Relaxed structures: Rb2CuAuC4

In Rb2CuAuC4, every Rb atom was replaced by K or Cs. Each began in the structure of Rb2CuAuC4, and the atoms and the lattice relaxed within its symmetry.

Rb2CuAuC4 (P4/mmm), relaxed in r2SCAN (VASP):
{"group": "P4/mmm", "cell": {"a": 4.497, "c": 10.109}, "sites": [["Au", "1d", 0.5, 0.5, 0.5], ["C", "2h", 0.5, 0.5, 0.1812], ["C", "2h", 0.5, 0.5, 0.3044], ["Cu", "1c", 0.5, 0.5, 0], ["Rb", "2g", 0, 0, 0.2531]]}

Rb2CuAuC4 (P4/mmm), relaxed in PBEsol (Quantum ESPRESSO):
{"group": "P4/mmm", "cell": {"a": 4.447, "c": 10.087}, "sites": [["Au", "1d", 0.5, 0.5, 0.5], ["C", "2h", 0.5, 0.5, 0.1805], ["C", "2h", 0.5, 0.5, 0.3047], ["Cu", "1c", 0.5, 0.5, 0], ["Rb", "2g", 0, 0, 0.2522]]}

Rb2CuAuC4 (P4/mmm), relaxed in BEEF-vdW (VASP):
{"group": "P4/mmm", "cell": {"a": 4.599, "c": 10.234}, "sites": [["Au", "1d", 0.5, 0.5, 0.5], ["C", "2h", 0.5, 0.5, 0.1821], ["C", "2h", 0.5, 0.5, 0.3041], ["Cu", "1c", 0.5, 0.5, 0], ["Rb", "2g", 0, 0, 0.2526]]}

Rb2CuAuC4 (P4/mmm), relaxed in r2SCAN+D3(BJ) (GPAW):
{"group": "P4/mmm", "cell": {"a": 4.436, "c": 10.13}, "sites": [["Au", "1d", 0.5, 0.5, 0.5], ["C", "2h", 0.5, 0.5, 0.1809], ["C", "2h", 0.5, 0.5, 0.3035], ["Cu", "1c", 0.5, 0.5, 0], ["Rb", "2g", 0, 0, 0.2532]]}

Rb2CuAuC4 (P4/mmm), relaxed in LDA (SIESTA):
{"group": "P4/mmm", "cell": {"a": 4.286, "c": 10.062}, "sites": [["Au", "1d", 0.5, 0.5, 0.5], ["C", "2h", 0.5, 0.5, 0.1796], ["C", "2h", 0.5, 0.5, 0.3056], ["Cu", "1c", 0.5, 0.5, 0], ["Rb", "2g", 0, 0, 0.2538]]}

K2CuAuC4 (P4/mmm), relaxed in PBEsol (Quantum ESPRESSO):
{"group": "P4/mmm", "cell": {"a": 4.206, "c": 10.085}, "sites": [["Au", "1d", 0.5, 0.5, 0.5], ["C", "2h", 0.5, 0.5, 0.1806], ["C", "2h", 0.5, 0.5, 0.3047], ["Cu", "1c", 0.5, 0.5, 0], ["K", "2g", 0, 0, 0.2515]]}

K2CuAuC4 (P4/mmm), relaxed in LDA (SIESTA):
{"group": "P4/mmm", "cell": {"a": 4.074, "c": 10.066}, "sites": [["Au", "1d", 0.5, 0.5, 0.5], ["C", "2h", 0.5, 0.5, 0.1796], ["C", "2h", 0.5, 0.5, 0.3056], ["Cu", "1c", 0.5, 0.5, 0], ["K", "2g", 0, 0, 0.252]]}

Cs2CuAuC4 (P4/mmm), relaxed in PBEsol (Quantum ESPRESSO):
{"group": "P4/mmm", "cell": {"a": 4.714, "c": 10.086}, "sites": [["Au", "1d", 0.5, 0.5, 0.5], ["C", "2h", 0.5, 0.5, 0.1805], ["C", "2h", 0.5, 0.5, 0.3047], ["Cs", "2g", 0, 0, 0.2531], ["Cu", "1c", 0.5, 0.5, 0]]}

Cs2CuAuC4 (P4/mmm), relaxed in BEEF-vdW (VASP):
{"group": "P4/mmm", "cell": {"a": 4.886, "c": 10.234}, "sites": [["Au", "1d", 0.5, 0.5, 0.5], ["C", "2h", 0.5, 0.5, 0.1821], ["C", "2h", 0.5, 0.5, 0.3041], ["Cs", "2g", 0, 0, 0.2524], ["Cu", "1c", 0.5, 0.5, 0]]}

Cs2CuAuC4 (P4/mmm), relaxed in r2SCAN+D3(BJ) (GPAW):
{"group": "P4/mmm", "cell": {"a": 4.736, "c": 10.13}, "sites": [["Au", "1d", 0.5, 0.5, 0.5], ["C", "2h", 0.5, 0.5, 0.1809], ["C", "2h", 0.5, 0.5, 0.3035], ["Cs", "2g", 0, 0, 0.2539], ["Cu", "1c", 0.5, 0.5, 0]]}

Cs2CuAuC4 (P4/mmm), relaxed in LDA (SIESTA):
{"group": "P4/mmm", "cell": {"a": 4.535, "c": 10.059}, "sites": [["Au", "1d", 0.5, 0.5, 0.5], ["C", "2h", 0.5, 0.5, 0.1795], ["C", "2h", 0.5, 0.5, 0.3056], ["Cs", "2g", 0, 0, 0.2562], ["Cu", "1c", 0.5, 0.5, 0]]}

K2CuAuC4 (P4/mmm), held on the lattice of Rb2CuAuC4, relaxed in r2SCAN (VASP):
{"group": "P4/mmm", "cell": {"a": 4.497, "c": 10.109}, "sites": [["Au", "1d", 0.5, 0.5, 0.5], ["C", "2h", 0.5, 0.5, 0.1812], ["C", "2h", 0.5, 0.5, 0.3045], ["Cu", "1c", 0.5, 0.5, 0], ["K", "2g", 0, 0, 0.252]]}

K2CuAuC4 (P4/mmm), held on the lattice of Rb2CuAuC4, relaxed in PBEsol (Quantum ESPRESSO):
{"group": "P4/mmm", "cell": {"a": 4.447, "c": 10.087}, "sites": [["Au", "1d", 0.5, 0.5, 0.5], ["C", "2h", 0.5, 0.5, 0.1805], ["C", "2h", 0.5, 0.5, 0.3048], ["Cu", "1c", 0.5, 0.5, 0], ["K", "2g", 0, 0, 0.2514]]}

K2CuAuC4 (P4/mmm), held on the lattice of Rb2CuAuC4, relaxed in LDA (SIESTA):
{"group": "P4/mmm", "cell": {"a": 4.285, "c": 10.062}, "sites": [["Au", "1d", 0.5, 0.5, 0.5], ["C", "2h", 0.5, 0.5, 0.1795], ["C", "2h", 0.5, 0.5, 0.3057], ["Cu", "1c", 0.5, 0.5, 0], ["K", "2g", 0, 0, 0.2521]]}
